Orthorhombic Au2CdGeS4 from first principles

Au2CdGeS4 was modelled from Cu2CdGeTe4 (I-42m) by replacing Cu by Au, then rearranging the Ge and Cd atoms into a pattern of space group Amm2, then replacing Te by S.

VASP relaxed the cell in r2SCAN, with PBE PAW potentials (S, Ge_d, Cd, Au), a 500 eV cutoff, Gaussian smearing of 0.1 eV. A copy was also relaxed with PBEsol (VASP), the machine-learned potential MACE-MPA-0 and BEEF-vdW (VASP).

Computing times, on virtual CPUs of a shared Intel Xeon server
Method | k-points | One run
r2SCAN (VASP) | 8×5×5 | not given
r2SCAN (GPAW) | 8×5×5 | 4.1 min on 4 CPUs
PBEsol (VASP) | 8×5×5 | not given
BEEF-vdW (VASP) | 8×5×5 | not given
SCAN (VASP) | 8×5×5 | not given
HSE06 (VASP) | 8×6×6 | not given
MACE-MPA-0 | n/a | under 1 s on 1 CPU
One run is the wall time to compute the 8-atom cell from scratch, at fixed geometry with those k-points, plus any analysis of its bands, orbitals and charges, which differs between methods. HSE06 (VASP) takes its exact exchange from every second k-point along each axis.

A machine-learned potential finds that this structure, once disturbed, distorts and gains at least 39 meV per atom. The formation energy's elemental references include the S8 molecule. BEEF-vdW is a GGA with nonlocal correlation for dispersion forces, fitted with surface chemistry in mind. The density of states is a broadened average over interpolated bands, and can be 20% or more from the value at the Fermi level itself.

The crystal is orthorhombic (Amm2). Its primitive cell in extended XYZ format, in Å:
8
Lattice="-2.8352 2.8352 0 2.9508 2.9508 -5.5095 -2.9508 -2.9508 -5.5095" pbc="T T T"
Au 0.029 2.864 -8.053
Au -2.864 -0.029 -8.053
Ge 0 0 -5.494
Cd 0 0 -0.021
S -1.418 1.418 -6.941
S -1.418 1.418 -1.464
S -1.31 -1.31 -4.27
S 1.31 1.31 -4.27

At 0 K, MACE-MPA-0 finds it unstable, with imaginary vibration at the zone centre (down to 38i cm⁻¹).

Property | r2SCAN | PBEsol | MACE-MPA-0 | BEEF-vdW
Formation energy (eV/atom) | −0.177 | −0.127 | −0.144 | −0.148
Volume per atom (Å³) | 23.05 | 22.39 | 23.52 | 24.49
Density of states at E_F (states/eV per atom) | 0.16 | 0.34 | n/a | 0.34

It has no band gap in r2SCAN, and the states at the Fermi level are mainly S p and Au d.